Relaxed structures: Hf4SiP

Films of Hf4SiP with (101) faces were cut to different thicknesses. Each has the bulk's composition, and bare surfaces. The in-plane lattice was held at the bulk's, and all atoms relaxed.

Hf4SiP (P4/mcc), relaxed in PBEsol:
{"group": "P4/mcc", "cell": {"a": 6.395, "c": 5.184}, "sites": [["Hf", "8m", 0.1618, 0.344, 0], ["P", "2c", 0.5, 0.5, 0.25], ["Si", "2a", 0, 0, 0.25]]}

The (101) surface of Hf4SiP (P4/mcc), 4.0 Å film, relaxed in r2SCAN:
12
Lattice="6.4436 0 0 0 8.2937 0 0 0 15.7708" pbc="T T F"
P 3.157 3.408 6.563
Hf 0.978 4.849 6.583
Hf 4.156 0.795 6.713
Si 0.021 7.425 6.843
Hf 4.236 5.807 7.324
Hf 1.134 1.715 7.543
Hf 5.31 3.289 8.228
Hf 2.207 7.491 8.447
Si 6.423 5.873 8.928
Hf 2.287 4.21 9.058
Hf 5.466 0.156 9.188
P 3.287 1.597 9.208

The (101) surface of Hf4SiP (P4/mcc), 4.0 Å film, relaxed in PBEsol:
12
Lattice="6.3944 0 0 0 8.232 0 0 0 15.7708" pbc="T T F"
P 3.147 3.374 6.593
Hf 0.977 4.817 6.594
Hf 4.138 0.809 6.72
Si 0.028 7.38 6.841
Hf 4.196 5.762 7.313
Hf 1.119 1.7 7.519
Hf 5.276 3.268 8.252
Hf 2.198 7.438 8.457
Si 6.367 5.819 8.93
Hf 2.257 4.158 9.051
Hf 5.418 0.15 9.177
P 3.247 1.593 9.177

The (101) surface of Hf4SiP (P4/mcc), 6.0 Å film, relaxed in r2SCAN:
18
Lattice="6.4436 0 0 0 8.2937 0 0 0 17.7845" pbc="T T F"
P 3.165 3.566 6.597
Hf 0.971 4.951 6.602
Hf 4.269 0.902 6.657
Si 6.426 7.56 6.844
Hf 1.127 1.738 7.321
Hf 4.253 5.888 7.288
Hf 5.369 3.32 8.39
Hf 2.209 7.494 8.563
P 3.292 1.68 8.892
Si 6.44 5.827 8.892
Hf 2.209 4.159 9.222
Hf 5.369 0.04 9.394
Hf 1.127 1.622 10.463
Hf 4.253 5.766 10.497
Si 6.426 4.093 10.941
Hf 4.269 2.458 11.128
Hf 0.971 6.702 11.183
P 3.165 8.088 11.187

The (101) surface of Hf4SiP (P4/mcc), 6.0 Å film, relaxed in PBEsol:
18
Lattice="6.3944 0 0 0 8.232 0 0 0 17.7845" pbc="T T F"
Hf 0.981 4.901 6.619
Hf 4.22 0.878 6.671
P 3.156 3.501 6.665
Si 6.38 7.488 6.853
Hf 1.116 1.724 7.333
Hf 4.211 5.827 7.29
Hf 5.327 3.281 8.41
Hf 2.195 7.443 8.555
P 3.25 1.668 8.892
Si 6.386 5.783 8.892
Hf 2.195 4.124 9.23
Hf 5.327 0.054 9.374
Hf 1.116 1.611 10.452
Hf 4.211 5.74 10.495
Si 6.38 4.079 10.932
Hf 4.22 2.457 11.114
P 3.156 8.066 11.119
Hf 0.981 6.666 11.166

The (101) surface of Hf4SiP (P4/mcc), 8.1 Å film, relaxed in r2SCAN:
24
Lattice="6.4436 0 0 0 8.2937 0 0 0 19.7982" pbc="T T F"
P 3.157 3.565 6.631
Hf 0.971 4.946 6.601
Hf 4.22 0.903 6.658
Si 0 7.545 6.743
Hf 1.088 1.732 7.345
Hf 4.263 5.865 7.277
Hf 5.371 3.318 8.439
Hf 2.217 7.488 8.466
P 3.243 1.704 8.925
Si 0.004 5.843 8.928
Hf 5.4 0.084 9.249
Hf 2.21 4.187 9.226
Hf 1.043 1.632 10.549
Hf 4.233 5.822 10.572
P 3.201 0.012 10.873
Si 6.44 4.166 10.87
Hf 4.226 2.521 11.332
Hf 1.073 6.691 11.359
Hf 2.18 4.144 12.522
Hf 5.356 8.277 12.453
Hf 2.223 0.812 13.14
Si 0 2.464 13.055
Hf 5.473 5.063 13.197
P 3.287 6.444 13.167

The (101) surface of Hf4SiP (P4/mcc), 8.1 Å film, relaxed in PBEsol:
24
Lattice="6.3944 0 0 0 8.232 0 0 0 19.7982" pbc="T T F"
Hf 0.978 4.886 6.62
Hf 4.192 0.882 6.679
P 3.149 3.495 6.706
Si 0.01 7.471 6.78
Hf 4.223 5.805 7.272
Hf 1.084 1.715 7.355
Hf 5.33 3.288 8.46
Hf 2.211 7.431 8.484
P 3.211 1.688 8.936
Si 0.003 5.804 8.921
Hf 2.19 4.152 9.235
Hf 5.354 0.087 9.255
Hf 1.041 1.616 10.543
Hf 4.205 5.782 10.563
P 3.184 0.015 10.863
Si 6.391 4.13 10.877
Hf 4.183 2.504 11.314
Hf 1.064 6.647 11.338
Hf 5.311 8.219 12.443
Hf 2.171 4.129 12.526
Si 6.384 2.464 13.019
Hf 2.202 0.821 13.119
P 3.245 6.44 13.092
Hf 5.417 5.049 13.179

The (101) surface of Hf4SiP (P4/mcc), 10.1 Å film, relaxed in r2SCAN:
30
Lattice="6.4436 0 0 0 8.2937 0 0 0 21.8119" pbc="T T F"
Hf 0.969 4.899 6.602
Hf 4.246 0.851 6.661
P 3.16 3.486 6.653
Si 0 7.513 6.751
Hf 1.087 1.699 7.338
Hf 4.258 5.827 7.272
Hf 5.383 3.305 8.433
Hf 2.226 7.466 8.475
P 3.244 1.664 8.943
Si 0.004 5.84 8.885
Hf 2.209 4.185 9.22
Hf 5.423 0.068 9.264
Hf 1.047 1.649 10.547
Hf 4.239 5.815 10.523
P 3.221 0.035 10.906
Si 6.429 4.182 10.906
Hf 4.239 2.55 11.289
Hf 1.047 6.716 11.265
Hf 5.423 0.003 12.548
Hf 2.209 4.179 12.592
Si 0.004 2.525 12.927
P 3.244 6.7 12.869
Hf 2.226 0.898 13.337
Hf 5.383 5.059 13.379
Hf 4.258 2.538 14.54
Hf 1.087 6.666 14.474
Si 0 0.851 15.061
Hf 0.969 3.465 15.21
P 3.16 4.878 15.159
Hf 4.246 7.514 15.151

The (101) surface of Hf4SiP (P4/mcc), 10.1 Å film, relaxed in PBEsol:
30
Lattice="6.3944 0 0 0 8.232 0 0 0 21.8119" pbc="T T F"
Hf 0.975 4.843 6.63
Hf 4.206 0.832 6.691
P 3.152 3.427 6.726
Si 0.007 7.44 6.789
Hf 4.213 5.773 7.282
Hf 1.079 1.685 7.357
Hf 5.34 3.281 8.456
Hf 2.215 7.419 8.503
Si 6.393 5.804 8.893
P 3.215 1.663 8.95
Hf 2.192 4.152 9.235
Hf 5.373 0.081 9.27
Hf 1.044 1.635 10.547
Hf 4.201 5.777 10.528
P 3.196 0.035 10.906
Si 6.376 4.151 10.906
Hf 4.201 2.526 11.284
Hf 1.044 6.667 11.265
Hf 5.373 8.222 12.542
Hf 2.192 4.15 12.577
Si 6.393 2.498 12.919
P 3.215 6.639 12.862
Hf 2.215 0.883 13.309
Hf 5.34 5.022 13.356
Hf 4.213 2.529 14.53
Hf 1.079 6.617 14.455
Si 0.007 0.862 15.023
P 3.152 4.875 15.086
Hf 4.206 7.47 15.121
Hf 0.975 3.459 15.182
